Relaxed structures: Cu2ZnSnS4

In Cu2ZnSnS4, one Cu atom in 10 (site 1 of 2) was replaced by Ga or Bi. All runs used one cell of 40 atoms, in which the atoms and the lattice relaxed.

Ga substituting for Cu (site 1 of 2) in Cu2ZnSnS4 (I-4), 1 in 10, relaxed in r2SCAN (our DFT code):
{"group": "I-4", "cell": {"a": 12.188, "c": 10.923}, "sites": [["Cu", "2c", 0, 0.5, 0.25], ["Cu", "8g", 0.0989, 0.3006, 0.5029], ["Cu", "8g", 0.1057, 0.8015, 0.7489], ["Ga", "2a", 0, 0, 0], ["S", "8g", 0.0358, 0.1524, 0.8805], ["S", "8g", 0.0491, 0.6361, 0.1175], ["S", "8g", 0.0524, 0.6586, 0.6241], ["S", "8g", 0.0614, 0.1496, 0.3841], ["S", "8g", 0.2418, 0.7511, 0.8816], ["Sn", "2d", 0, 0.5, 0.75], ["Sn", "8g", 0.0955, 0.7949, 0.2524], ["Zn", "2b", 0, 0, 0.5], ["Zn", "8g", 0.1001, 0.3039, 0.0038]]}

Ga substituting for Cu (site 1 of 2) in Cu2ZnSnS4 (I-4), 1 in 10, relaxed in PBEsol (our DFT code):
{"group": "I-4", "cell": {"a": 12.101, "c": 10.846}, "sites": [["Cu", "2c", 0, 0.5, 0.25], ["Cu", "8g", 0.0987, 0.3007, 0.503], ["Cu", "8g", 0.1051, 0.8015, 0.7488], ["Ga", "2a", 0, 0, 0], ["S", "8g", 0.0357, 0.1535, 0.8794], ["S", "8g", 0.0491, 0.6344, 0.1163], ["S", "8g", 0.0521, 0.6608, 0.6229], ["S", "8g", 0.0631, 0.1498, 0.3849], ["S", "8g", 0.2395, 0.7507, 0.8821], ["Sn", "2d", 0, 0.5, 0.75], ["Sn", "8g", 0.0955, 0.7942, 0.2528], ["Zn", "2b", 0, 0, 0.5], ["Zn", "8g", 0.1007, 0.3037, 0.0035]]}

Ga substituting for Cu (site 1 of 2) in Cu2ZnSnS4 (I-4), 1 in 10, relaxed in BEEF-vdW (VASP):
{"group": "I-4", "cell": {"a": 12.396, "c": 11.123}, "sites": [["Cu", "2c", 0, 0.5, 0.25], ["Cu", "8g", 0.0991, 0.3008, 0.5026], ["Cu", "8g", 0.1062, 0.8014, 0.7483], ["Ga", "2a", 0, 0, 0], ["S", "8g", 0.0365, 0.1517, 0.8809], ["S", "8g", 0.049, 0.637, 0.118], ["S", "8g", 0.0525, 0.6576, 0.6241], ["S", "8g", 0.0609, 0.1495, 0.384], ["S", "8g", 0.2423, 0.751, 0.8812], ["Sn", "2d", 0, 0.5, 0.75], ["Sn", "8g", 0.0955, 0.7953, 0.2525], ["Zn", "2b", 0, 0, 0.5], ["Zn", "8g", 0.1002, 0.3039, 0.0046]]}

Ga substituting for Cu (site 1 of 2) in Cu2ZnSnS4 (I-4), 1 in 10, relaxed in r2SCAN+SOC (our DFT code):
{"group": "I-4", "cell": {"a": 12.185, "c": 10.921}, "sites": [["Cu", "2c", 0, 0.5, 0.25], ["Cu", "8g", 0.0989, 0.3007, 0.5029], ["Cu", "8g", 0.1056, 0.8015, 0.7489], ["Ga", "2a", 0, 0, 0], ["S", "8g", 0.0359, 0.1524, 0.8805], ["S", "8g", 0.0491, 0.6361, 0.1175], ["S", "8g", 0.0523, 0.6585, 0.6242], ["S", "8g", 0.0614, 0.1496, 0.3841], ["S", "8g", 0.2419, 0.751, 0.8815], ["Sn", "2d", 0, 0.5, 0.75], ["Sn", "8g", 0.0955, 0.7949, 0.2524], ["Zn", "2b", 0, 0, 0.5], ["Zn", "8g", 0.1001, 0.304, 0.0038]]}

Bi substituting for Cu (site 1 of 2) in Cu2ZnSnS4 (I-4), 1 in 10, relaxed in r2SCAN (our DFT code):
{"group": "I-4", "cell": {"a": 12.286, "c": 11.012}, "sites": [["Bi", "2a", 0, 0, 0], ["Cu", "2c", 0, 0.5, 0.25], ["Cu", "8g", 0.1041, 0.3009, 0.501], ["Cu", "8g", 0.106, 0.798, 0.7417], ["S", "8g", 0.0469, 0.657, 0.6195], ["S", "8g", 0.0477, 0.1719, 0.8565], ["S", "8g", 0.0493, 0.6382, 0.1192], ["S", "8g", 0.062, 0.1496, 0.3858], ["S", "8g", 0.2364, 0.7576, 0.8847], ["Sn", "2d", 0, 0.5, 0.75], ["Sn", "8g", 0.0988, 0.7886, 0.2626], ["Zn", "2b", 0, 0, 0.5], ["Zn", "8g", 0.0986, 0.3073, 0.0009]]}

Bi substituting for Cu (site 1 of 2) in Cu2ZnSnS4 (I-4), 1 in 10, relaxed in PBEsol (our DFT code):
{"group": "I-4", "cell": {"a": 12.196, "c": 10.927}, "sites": [["Bi", "2a", 0, 0, 0], ["Cu", "2c", 0, 0.5, 0.25], ["Cu", "8g", 0.1036, 0.3008, 0.501], ["Cu", "8g", 0.1063, 0.7978, 0.7418], ["S", "8g", 0.0465, 0.1734, 0.8566], ["S", "8g", 0.0469, 0.6595, 0.6182], ["S", "8g", 0.0497, 0.6362, 0.1184], ["S", "8g", 0.0637, 0.1496, 0.3863], ["S", "8g", 0.235, 0.7565, 0.8849], ["Sn", "2d", 0, 0.5, 0.75], ["Sn", "8g", 0.0985, 0.7887, 0.2621], ["Zn", "2b", 0, 0, 0.5], ["Zn", "8g", 0.0992, 0.3074, 0.0018]]}

Bi substituting for Cu (site 1 of 2) in Cu2ZnSnS4 (I-4), 1 in 10, relaxed in BEEF-vdW (VASP):
{"group": "I-4", "cell": {"a": 12.508, "c": 11.198}, "sites": [["Bi", "2a", 0, 0, 0], ["Cu", "2c", 0, 0.5, 0.25], ["Cu", "8g", 0.1042, 0.3001, 0.5008], ["Cu", "8g", 0.1073, 0.7981, 0.742], ["S", "8g", 0.0466, 0.1718, 0.8594], ["S", "8g", 0.0468, 0.6566, 0.6205], ["S", "8g", 0.0497, 0.6381, 0.1192], ["S", "8g", 0.0612, 0.1492, 0.3852], ["S", "8g", 0.2391, 0.757, 0.8838], ["Sn", "2d", 0, 0.5, 0.75], ["Sn", "8g", 0.0982, 0.7902, 0.2603], ["Zn", "2b", 0, 0, 0.5], ["Zn", "8g", 0.0988, 0.3088, 0.0021]]}

Bi substituting for Cu (site 1 of 2) in Cu2ZnSnS4 (I-4), 1 in 10, relaxed in r2SCAN+SOC (our DFT code):
{"group": "I-4", "cell": {"a": 12.209, "c": 11.075}, "sites": [["Bi", "2a", 0, 0, 0], ["Cu", "2c", 0, 0.5, 0.25], ["Cu", "8g", 0.1055, 0.3029, 0.5002], ["Cu", "8g", 0.1074, 0.7967, 0.7358], ["S", "8g", 0.0465, 0.6538, 0.6152], ["S", "8g", 0.05, 0.6437, 0.1234], ["S", "8g", 0.0514, 0.1768, 0.8425], ["S", "8g", 0.0566, 0.1522, 0.3846], ["S", "8g", 0.2347, 0.7603, 0.8858], ["Sn", "2d", 0, 0.5, 0.75], ["Sn", "8g", 0.1043, 0.79, 0.2645], ["Zn", "2b", 0, 0, 0.5], ["Zn", "8g", 0.0955, 0.3016, 0.9969]]}
